Relaxed structures: SnS2

A uniaxial stress strained SnS2 along [11-20]. Positive strain is tensile. The atoms and the rest of the lattice relaxed, so that the only stress is the imposed one.

SnS2 (P63mc), relaxed in HSE06+D3 (VASP):
{"group": "P6_3mc", "cell": {"a": 3.649, "c": 12.174}, "sites": [["S", "2a", 0, 0, 0.1191], ["S", "2b", "1/3", "2/3", 0.3809], ["Sn", "2b", "1/3", "2/3", 0]]}

SnS2 (P63mc), -2% uniaxial strain along [11-20], relaxed in HSE06+D3 (VASP):
{"group": "Cmc2_1", "cell": {"a": 3.576, "b": 6.35, "c": 12.236}, "sites": [["S", "4a", 0, 0.0001, 0.3807], ["S", "4a", 0, 0.3338, 0.1193], ["Sn", "4a", 0, 0.3331, 0.5]]}

SnS2 (P63mc), -2% uniaxial strain along [11-20], relaxed in rev-vdW-DF2 (VASP):
{"group": "Cmc2_1", "cell": {"a": 3.612, "b": 6.412, "c": 11.841}, "sites": [["S", "4a", 0, 0.0026, 0.3738], ["S", "4a", 0, 0.3319, 0.1261], ["Sn", "4a", 0, 0.3353, 0.5001]]}

SnS2 (P63mc), -2% uniaxial strain along [11-20], relaxed in r2SCAN+D3(BJ) (VASP):
{"group": "Cmc2_1", "cell": {"a": 3.585, "b": 6.366, "c": 11.958}, "sites": [["S", "4a", 0, 0.0024, 0.3769], ["S", "4a", 0, 0.3318, 0.1231], ["Sn", "4a", 0, 0.3353, 0.5]]}

SnS2 (P63mc), -1% uniaxial strain along [11-20], relaxed in HSE06+D3 (VASP):
{"group": "Cmc2_1", "cell": {"a": 3.612, "b": 6.335, "c": 12.207}, "sites": [["S", "4a", 0, 0.0005, 0.8808], ["S", "4a", 0, 0.334, 0.1192], ["Sn", "4a", 0, 0.3327, 0.5]]}

SnS2 (P63mc), -1% uniaxial strain along [11-20], relaxed in rev-vdW-DF2 (VASP):
{"group": "Cmc2_1", "cell": {"a": 3.649, "b": 6.398, "c": 11.806}, "sites": [["S", "4a", 0, 0.0013, 0.3739], ["S", "4a", 0, 0.3326, 0.1261], ["Sn", "4a", 0, 0.3343, 0.5001]]}

SnS2 (P63mc), -1% uniaxial strain along [11-20], relaxed in r2SCAN+D3(BJ) (VASP):
{"group": "Cmc2_1", "cell": {"a": 3.622, "b": 6.351, "c": 11.93}, "sites": [["S", "4a", 0, 0.0007, 0.377], ["S", "4a", 0, 0.3329, 0.1229], ["Sn", "4a", 0, 0.3339, 0.5]]}

SnS2 (P63mc), +1% uniaxial strain along [11-20], relaxed in HSE06+D3 (VASP):
{"group": "Cmc2_1", "cell": {"a": 3.685, "b": 6.304, "c": 12.145}, "sites": [["S", "4a", 0, 0.0017, 0.381], ["S", "4a", 0, 0.335, 0.6189], ["Sn", "4a", 0, 0.3317, 0]]}

SnS2 (P63mc), +1% uniaxial strain along [11-20], relaxed in rev-vdW-DF2 (VASP):
{"group": "Cmc2_1", "cell": {"a": 3.723, "b": 6.369, "c": 11.73}, "sites": [["S", "4a", 0, 0.0012, 0.3739], ["S", "4a", 0, 0.3342, 0.626], ["Sn", "4a", 0, 0.3323, 0.0001]]}

SnS2 (P63mc), +1% uniaxial strain along [11-20], relaxed in r2SCAN+D3(BJ) (VASP):
{"group": "Cmc2_1", "cell": {"a": 3.695, "b": 6.321, "c": 11.865}, "sites": [["S", "4a", 0, 0.002, 0.3772], ["S", "4a", 0, 0.3351, 0.6228], ["Sn", "4a", 0, 0.3314, 0]]}

SnS2 (P63mc), +2% uniaxial strain along [11-20], relaxed in HSE06+D3 (VASP):
{"group": "Cmc2_1", "cell": {"a": 3.722, "b": 6.288, "c": 12.104}, "sites": [["S", "4a", 0, 0.0026, 0.381], ["S", "4a", 0, 0.336, 0.6189], ["Sn", "4a", 0, 0.3307, 0]]}

SnS2 (P63mc), +2% uniaxial strain along [11-20], relaxed in rev-vdW-DF2 (VASP):
{"group": "Cmc2_1", "cell": {"a": 3.759, "b": 6.354, "c": 11.691}, "sites": [["S", "4a", 0, 0.0029, 0.3738], ["S", "4a", 0, 0.3356, 0.6261], ["Sn", "4a", 0, 0.3307, 0.0001]]}

SnS2 (P63mc), +2% uniaxial strain along [11-20], relaxed in r2SCAN+D3(BJ) (VASP):
{"group": "Cmc2_1", "cell": {"a": 3.732, "b": 6.306, "c": 11.832}, "sites": [["S", "4a", 0, 0.003, 0.3773], ["S", "4a", 0, 0.3359, 0.6227], ["Sn", "4a", 0, 0.3305, 0]]}

SnS2 (P63mc), +2% uniaxial strain along [11-20], other dimensions held, relaxed in HSE06+D3 (VASP):
{"group": "Cmc2_1", "cell": {"a": 3.722, "b": 6.32, "c": 12.172}, "sites": [["S", "4a", 0, 0.0011, 0.3819], ["S", "4a", 0, 0.3347, 0.618], ["Sn", "4a", 0, 0.3321, 0]]}

SnS2 (P63mc), +2% uniaxial strain along [11-20], other dimensions held, relaxed in rev-vdW-DF2 (VASP):
{"group": "Cmc2_1", "cell": {"a": 3.759, "b": 6.384, "c": 11.769}, "sites": [["S", "4a", 0, 0.0019, 0.3748], ["S", "4a", 0, 0.3349, 0.6251], ["Sn", "4a", 0, 0.3316, 0.0001]]}

SnS2 (P63mc), +2% uniaxial strain along [11-20], other dimensions held, relaxed in r2SCAN+D3(BJ) (VASP):
{"group": "Cmc2_1", "cell": {"a": 3.732, "b": 6.337, "c": 11.901}, "sites": [["S", "4a", 0, 0.001, 0.3781], ["S", "4a", 0, 0.3343, 0.6218], ["Sn", "4a", 0, 0.3324, 0]]}
